Crystal record: SrBaZr2O6 (Pmm2)

This crystal was modelled from SrPbZr2O6 (Pmm2; itself made from PbTiO3 by substitution) by replacing Pb by Ba.

Method
VASP relaxed the cell in PBE, with PBE PAW potentials (O, Sr_sv, Zr_sv, Ba_sv), a 520 eV cutoff, Gaussian smearing of 0.02 eV. That geometry also served for the hybrid HSE06@PBE (GPAW). A copy was also relaxed with the machine-learned potential SevenNet-l3i5.

Computing times, on virtual CPUs of a shared server
Method | k-points | One run
PBE (VASP) | 6×3×6 | not given
HSE06@PBE (GPAW) | 3×2×3 | 3.5 min on 2 CPUs
SevenNet-l3i5 | n/a | 1 s on 1 CPU
One run is the wall time to compute the 10-atom cell from scratch, at fixed geometry with those k-points, plus any analysis of its bands, orbitals and charges, which differs between methods.

A machine-learned potential finds that this structure, once disturbed, distorts and gains at least 12 meV per atom. The HSE06@PBE k-mesh misses a band edge, which was reached by a step of 0.18 eV along the PBE bands.

Structure
The crystal is orthorhombic, Pmm2 (No. 25), with a = 4.204 Å, b = 8.405 Å, c = 4.215 Å. Its sites are O 1c (1/2, 0, 0.467), 2g (0, 0.257, 0.473), 2h (1/2, 0.256, 0.965), 1d (1/2, 1/2, 0.484); Sr 1b (0, 1/2, 0.922); Zr 2h (1/2, 0.253, 0.456); Ba 1a (0, 0, 0.956).

Properties
Property | PBE | HSE06@PBE | SevenNet-l3i5
Band gap (eV) | 3.21 | 5.06 | n/a
Formation energy (eV/atom) | −3.285 | n/a | −3.213
Volume per atom (Å³) | 14.89 | n/a | 15.14
Bulk modulus (GPa) | n/a | n/a | 141

In PBE the gap is indirect; the valence edge is mainly O p; the conduction edge is mainly Zr d. mBJ in the program VASP has no result, as it failed a test of convergence.

Experiment
A sample of this composition has been made, with a cell that fits Imma (Rout, 2006).

Stability
At 0 K, SevenNet-l3i5 finds it unstable, with imaginary vibration in a supercell of 40 atoms (down to 109i cm⁻¹).